Relaxed structures: ReMoO6

Biaxial strain was applied to ReMoO6 in the (10-10) plane. Positive strain is tensile. The atoms and the rest of the lattice relaxed, so that the only stress is the imposed one.

ReMoO6 (P6/mmm), +1% biaxial strain in the (10-10) plane, relaxed in PBEsol (VASP):
{"group": "Cmmm", "cell": {"a": 7.431, "b": 12.701, "c": 7.641}, "sites": [["Mo", "2c", 0, 0.5, 0.5], ["Mo", "4f", 0.25, 0.25, 0.5], ["O", "4i", 0, 0.2158, 0], ["O", "4j", 0, 0.216, 0.5], ["O", "4l", 0, 0.5, 0.2463], ["O", "8m", 0.25, 0.25, 0.2463], ["O", "8p", 0.1767, 0.3926, 0], ["O", "8q", 0.1765, 0.3925, 0.5], ["Re", "2b", 0, 0.5, 0], ["Re", "4e", 0.25, 0.25, 0]]}

ReMoO6 (P6/mmm), +2% biaxial strain in the (10-10) plane, relaxed in PBEsol (VASP):
{"group": "Cmmm", "cell": {"a": 7.504, "b": 12.66, "c": 7.717}, "sites": [["Mo", "2c", 0, 0.5, 0.5], ["Mo", "4f", 0.25, 0.25, 0.5], ["O", "4i", 0, 0.2163, 0], ["O", "4j", 0, 0.2167, 0.5], ["O", "4l", 0, 0.5, 0.2457], ["O", "8m", 0.25, 0.25, 0.2457], ["O", "8p", 0.1756, 0.3926, 0], ["O", "8q", 0.1755, 0.3926, 0.5], ["Re", "2b", 0, 0.5, 0], ["Re", "4e", 0.25, 0.25, 0]]}

ReMoO6 (P6/mmm), +3% biaxial strain in the (10-10) plane, relaxed in PBEsol (VASP):
{"group": "Cmmm", "cell": {"a": 7.578, "b": 12.619, "c": 7.792}, "sites": [["Mo", "2c", 0, 0.5, 0.5], ["Mo", "4f", 0.25, 0.25, 0.5], ["O", "4i", 0, 0.2166, 0], ["O", "4j", 0, 0.2172, 0.5], ["O", "4l", 0, 0.5, 0.2451], ["O", "8m", 0.25, 0.25, 0.245], ["O", "8p", 0.1745, 0.3925, 0], ["O", "8q", 0.1745, 0.3926, 0.5], ["Re", "2b", 0, 0.5, 0], ["Re", "4e", 0.25, 0.25, 0]]}

ReMoO6 (P6/mmm), +3% biaxial strain in the (10-10) plane, other dimensions held, relaxed in PBEsol (VASP):
{"group": "Cmmm", "cell": {"a": 7.578, "b": 12.743, "c": 7.792}, "sites": [["Mo", "2c", 0, 0.5, 0.5], ["Mo", "4f", 0.25, 0.25, 0.5], ["O", "4i", 0, 0.2172, 0], ["O", "4j", 0, 0.2177, 0.5], ["O", "4l", 0, 0.5, 0.245], ["O", "8m", 0.25, 0.25, 0.245], ["O", "8p", 0.1735, 0.3919, 0], ["O", "8q", 0.1735, 0.392, 0.5], ["Re", "2b", 0, 0.5, 0], ["Re", "4e", 0.25, 0.25, 0]]}
